Computed properties of Li2GaAlO4 (P-3m1)

Li2GaAlO4 was built from Cu2GaAlO4 (P-3m1; itself made from CuGaO2 by substitution) by replacing Cu by Li.

Method
PBEsol: plane-wave DFT (VASP), gave the structure
MACE-MPA-0: machine-learned potential, relaxed for itself
SCAN: meta-GGA DFT (VASP), at the PBEsol geometry

Computing times, on virtual CPUs of a shared server
Method | k-points | One run
PBEsol (VASP) | 14×14×3 | 98 s on 1 CPU
SCAN (VASP) | 14×14×3 | 8.7 min on 2 CPUs
MACE-MPA-0 | n/a | under 1 s on 1 CPU
One run is the wall time to compute the 8-atom cell from scratch, at fixed geometry with those k-points, plus any analysis of its bands, orbitals and charges, which differs between methods.

A machine-learned potential finds that this structure, once disturbed, distorts and gains at least 159 meV per atom.

Structure
data_Li2GaAlO4
_symmetry_space_group_name_H-M 'P-3m1'
_symmetry_Int_Tables_number 164
_cell_length_a 2.932
_cell_length_b 2.932
_cell_length_c 11.079
_cell_angle_alpha 90
_cell_angle_beta 90
_cell_angle_gamma 120
loop_
_atom_site_label
_atom_site_fract_x
_atom_site_fract_y
_atom_site_fract_z
O1 0.3333 0.6667 0.4052
O2 0.3333 0.6667 0.0874
Al1 0 0 0
Li1 0.3333 0.6667 0.2464
Ga1 0 0 0.5

Al has 6 O at 1.95 Å; Ga has 6 O at 1.99 Å.

Properties
Band gap (eV): PBEsol gives 3.14, SCAN gives 3.69
Formation energy (eV/atom): PBEsol gives −2.234, MACE-MPA-0 gives −2.251
Volume per atom (Å³): PBEsol gives 10.31, MACE-MPA-0 gives 10.68
Highest TO phonon at Γ (cm⁻¹): PBEsol gives 961, MACE-MPA-0 gives 902

In PBEsol the gap is indirect; the valence edge is mainly O p.

Stability
At 0 K, PBEsol finds it unstable, with imaginary vibration at the zone centre (down to 221i cm⁻¹).